Relaxed structures: GaAl2Sb3

In GaAl2Sb3, one Ga atom in 4 was replaced by Zn, In or Pb. All runs used one cell of 24 atoms, in which the atoms and the lattice relaxed.

GaAl2Sb3 (P2), relaxed in r2SCAN:
{"group": "P2", "cell": {"a": 6.168, "b": 6.17, "c": 9.73, "beta": 108.47}, "sites": [["Al", "1a", 0, 0, 0], ["Al", "1c", 0.5, 0.5, 0], ["Al", "2e", 0.1669, 0.5, 0.3338], ["Ga", "2e", 0.3331, 0, 0.6663], ["Sb", "1b", 0, 0.2485, 0.5], ["Sb", "1d", 0.5, 0.7516, 0.5], ["Sb", "2e", 0.1672, 0.7502, 0.8328], ["Sb", "2e", 0.3343, 0.2497, 0.1672]]}

GaAl2Sb3 (P2), relaxed in PBEsol:
{"group": "P2", "cell": {"a": 6.149, "b": 6.152, "c": 9.689, "beta": 108.49}, "sites": [["Al", "1a", 0, 0.9999, 0], ["Al", "1c", 0.5, 0.4999, 0], ["Al", "2e", 0.167, 0.5, 0.3339], ["Ga", "2e", 0.3331, 0, 0.6663], ["Sb", "1b", 0, 0.2481, 0.5], ["Sb", "1d", 0.5, 0.752, 0.5], ["Sb", "2e", 0.1673, 0.7503, 0.8327], ["Sb", "2e", 0.3345, 0.2496, 0.1673]]}

Zn substituting for Ga in GaAl2Sb3 (P2), 1 in 4, relaxed in r2SCAN:
24
Lattice="6.1605 -0.0021 6.1433 -6.1591 0.0015 6.142 3.0826 -9.2483 0.0008" pbc="T T T"
Al 0.004 -0.004 0.019
Sb 1.529 -7.681 1.526
Sb 1.56 -1.559 1.514
Al 3.1 -6.154 3.069
Al 0.001 -3.051 3.072
Al -3.062 -0.006 3.075
Al 3.062 -0.011 3.069
Sb -1.531 -7.7 4.608
Sb 4.627 -7.703 4.62
Sb 1.535 -4.621 4.614
Sb -1.565 -1.562 4.62
Sb 4.622 -1.553 4.605
Ga 6.168 -6.14 6.123
Zn -3.078 -3.08 6.145
Ga 3.082 -3.088 6.145
Al -0.004 -0.026 6.124
Ga -0.001 -6.159 6.168
Sb -1.556 -4.609 7.646
Sb 1.546 -7.723 7.672
Sb 4.626 -4.619 7.674
Sb 1.543 -1.555 7.683
Al 3.065 -6.156 9.22
Al 0.002 -3.123 9.215
Sb 1.565 -4.606 10.776

Zn substituting for Ga in GaAl2Sb3 (P2), 1 in 4, relaxed in PBEsol:
24
Lattice="6.1426 -0.0009 6.1184 -6.1411 0.0009 6.1169 3.0722 -9.2073 0.0004" pbc="T T T"
Al 0.004 -0.004 0.02
Sb 1.522 -7.644 1.519
Sb 1.561 -1.559 1.502
Al 3.091 -6.125 3.055
Al 0.001 -3.035 3.06
Al -3.051 -0.007 3.063
Al 3.051 -0.012 3.056
Sb -1.526 -7.665 4.59
Sb 4.615 -7.667 4.603
Sb 1.528 -4.6 4.597
Sb -1.567 -1.563 4.608
Sb 4.608 -1.547 4.586
Ga -0.003 -6.131 6.143
Ga 6.149 -6.109 6.096
Zn -3.07 -3.067 6.12
Ga 3.072 -3.074 6.119
Al -0.004 -0.027 6.097
Sb 1.54 -7.689 7.639
Sb -1.556 -4.583 7.608
Sb 4.612 -4.598 7.642
Sb 1.539 -1.549 7.653
Al 3.054 -6.127 9.183
Al 0.002 -3.114 9.177
Sb 1.565 -4.578 10.74

In substituting for Ga in GaAl2Sb3 (P2), 1 in 4, relaxed in r2SCAN:
24
Lattice="6.2027 -0.0005 6.2017 -6.2019 0.0005 6.2008 3.102 -9.2809 0.0002" pbc="T T T"
Sb 1.529 -7.693 1.534
Sb 1.488 -1.466 1.613
Al 6.205 -9.259 3.128
Al 3.101 -6.206 3.125
Al 0.001 -3.094 3.101
Sb -1.495 -1.475 4.581
Sb -1.544 -7.729 4.651
Sb 4.657 -7.73 4.683
Sb 1.552 -4.639 4.661
Sb 4.648 -1.556 4.653
Al 9.277 -9.253 6.199
Ga 0.03 -6.214 6.2
Ga 6.175 -6.171 6.203
In -3.1 -3.092 6.203
Ga 3.102 -3.098 6.202
Al 0.027 -0.015 6.203
Sb 1.565 -7.767 7.738
Sb 4.647 -4.63 7.748
Sb -1.485 -4.723 7.803
Sb 1.561 -1.565 7.756
Al 6.201 -9.255 9.274
Al 3.104 -6.208 9.278
Al 0.001 -3.105 9.302
Sb 1.494 -4.713 10.795

In substituting for Ga in GaAl2Sb3 (P2), 1 in 4, relaxed in PBEsol:
24
Lattice="6.1829 -0.0007 6.1825 -6.1818 0.0007 6.1815 3.0922 -9.2401 0.0003" pbc="T T T"
Sb 1.523 -7.657 1.527
Sb 1.484 -1.459 1.608
Al 6.186 -9.218 3.119
Al 3.09 -6.179 3.115
Al 0.001 -3.084 3.091
Sb -1.538 -7.694 4.638
Sb 1.548 -4.619 4.65
Sb 4.632 -1.55 4.639
Sb -1.492 -1.469 4.566
Sb 4.643 -7.695 4.67
Al 9.246 -9.213 6.179
Ga 0.031 -6.186 6.18
Ga 6.155 -6.142 6.184
In -3.09 -3.076 6.184
Ga 3.092 -3.085 6.183
Al 0.028 -0.016 6.185
Sb 1.559 -7.732 7.713
Sb 4.632 -4.609 7.722
Sb 1.557 -1.56 7.731
Sb -1.481 -4.702 7.776
Al 6.18 -9.213 9.245
Al 3.095 -6.181 9.249
Al 0.001 -3.09 9.273
Sb 1.491 -4.691 10.764

Pb substituting for Ga in GaAl2Sb3 (P2), 1 in 4, relaxed in r2SCAN:
24
Lattice="6.2236 -0.0017 6.2235 -6.2367 0.0061 6.2366 3.121 -9.3349 -0.0066" pbc="T T T"
Sb 1.523 -7.701 1.519
Sb 1.367 -1.4 1.735
Al 3.116 -6.256 3.142
Al -0.006 -3.186 3.12
Al 6.227 -9.308 3.168
Sb -1.383 -1.395 4.479
Sb -1.555 -7.797 4.675
Sb 4.689 -7.753 4.72
Sb 1.566 -4.692 4.695
Sb 4.664 -1.581 4.67
Al 9.278 -9.294 6.216
Ga 0.037 -6.284 6.225
Ga 6.194 -6.174 6.22
Ga 3.105 -3.117 6.229
Pb -3.107 -3.005 6.236
Al 0.051 -0.008 6.235
Sb 1.564 -7.851 7.769
Sb 4.64 -4.671 7.776
Sb 1.563 -1.58 7.789
Sb -1.45 -4.802 7.873
Al 6.222 -9.287 9.273
Al 3.11 -6.281 9.304
Al -0.004 -3.117 9.338
Sb 1.474 -4.772 10.786

Pb substituting for Ga in GaAl2Sb3 (P2), 1 in 4, relaxed in PBEsol:
24
Lattice="6.2025 -0.0033 6.2043 -6.2125 0.0084 6.2143 3.1125 -9.2941 -0.0063" pbc="T T T"
Sb 1.516 -7.663 1.51
Sb 1.348 -1.399 1.742
Al 3.109 -6.234 3.128
Al -0.006 -3.204 3.112
Al 6.204 -9.274 3.164
Sb -1.354 -1.377 4.443
Sb -1.544 -7.767 4.664
Sb 4.683 -7.711 4.705
Sb 1.568 -4.683 4.687
Sb 4.647 -1.583 4.656
Al 9.242 -9.259 6.198
Ga 0.035 -6.257 6.207
Ga 6.183 -6.135 6.196
Ga 3.093 -3.104 6.21
Pb -3.083 -2.953 6.212
Al 0.056 0.001 6.217
Sb 1.552 -7.819 7.746
Sb 4.616 -4.66 7.745
Sb -1.452 -4.771 7.834
Sb 1.558 -1.575 7.762
Al 6.202 -9.246 9.24
Al 3.101 -6.263 9.278
Al -0.002 -3.106 9.305
Sb 1.492 -4.735 10.758
